Relaxed structures: HfTiN2

In HfTiN2, one N atom in 16 (next to 2 Hf and 4 Ti) was replaced by C, O or Se. All runs used one cell of 32 atoms, in which the atoms and the lattice relaxed.

C substituting for N (next to 2 Hf and 4 Ti) in HfTiN2 (P4/mmm), 1 in 16, relaxed in PBEsol (VASP):
{"group": "I4/mmm", "cell": {"a": 8.758, "c": 8.749}, "sites": [["C", "2b", 0, 0, 0.5], ["Hf", "4d", 0, 0.5, 0.25], ["Hf", "4e", 0, 0, 0.2479], ["Hf", "8f", 0.25, 0.25, 0.25], ["N", "2a", 0, 0, 0], ["N", "4c", 0, 0.5, 0], ["N", "8h", 0.2496, 0.2496, 0], ["N", "16n", 0, 0.2506, 0.2495], ["Ti", "8i", 0, 0.2506, 0], ["Ti", "8j", 0, 0.2442, 0.5]]}

O substituting for N (next to 2 Hf and 4 Ti) in HfTiN2 (P4/mmm), 1 in 16, relaxed in PBEsol (VASP):
{"group": "I4/mmm", "cell": {"a": 8.77, "c": 8.725}, "sites": [["Hf", "4d", 0, 0.5, 0.25], ["Hf", "4e", 0, 0, 0.2446], ["Hf", "8f", 0.25, 0.25, 0.25], ["N", "2a", 0, 0, 0], ["N", "4c", 0, 0.5, 0], ["N", "8h", 0.2477, 0.2477, 0.5], ["N", "16n", 0, 0.2488, 0.2524], ["O", "2b", 0, 0, 0.5], ["Ti", "8i", 0, 0.2492, 0], ["Ti", "8j", 0, 0.2687, 0.5]]}

Se substituting for N (next to 2 Hf and 4 Ti) in HfTiN2 (P4/mmm), 1 in 16, relaxed in PBEsol (VASP):
{"group": "I4/mmm", "cell": {"a": 8.843, "c": 8.94}, "sites": [["Hf", "4d", 0, 0.5, 0.25], ["Hf", "4e", 0, 0, 0.2246], ["Hf", "8f", 0.25, 0.25, 0.25], ["N", "2a", 0, 0, 0], ["N", "4c", 0, 0.5, 0], ["N", "8h", 0.2498, 0.2498, 0.5], ["N", "16n", 0, 0.25, 0.2492], ["Se", "2b", 0, 0, 0.5], ["Ti", "8i", 0, 0.2536, 0], ["Ti", "8j", 0, 0.2785, 0.5]]}

Se substituting for N (next to 2 Hf and 4 Ti) in HfTiN2 (P4/mmm), 1 in 16, relaxed in LAK (VASP):
{"group": "I4/mmm", "cell": {"a": 8.97, "c": 9.064}, "sites": [["Hf", "4d", 0, 0.5, 0.25], ["Hf", "4e", 0, 0, 0.2231], ["Hf", "8f", 0.25, 0.25, 0.25], ["N", "2a", 0, 0, 0], ["N", "4c", 0, 0.5, 0], ["N", "8h", 0.2499, 0.2499, 0.5], ["N", "16n", 0, 0.2498, 0.2491], ["Se", "2b", 0, 0, 0.5], ["Ti", "8i", 0, 0.2548, 0], ["Ti", "8j", 0, 0.2788, 0.5]]}
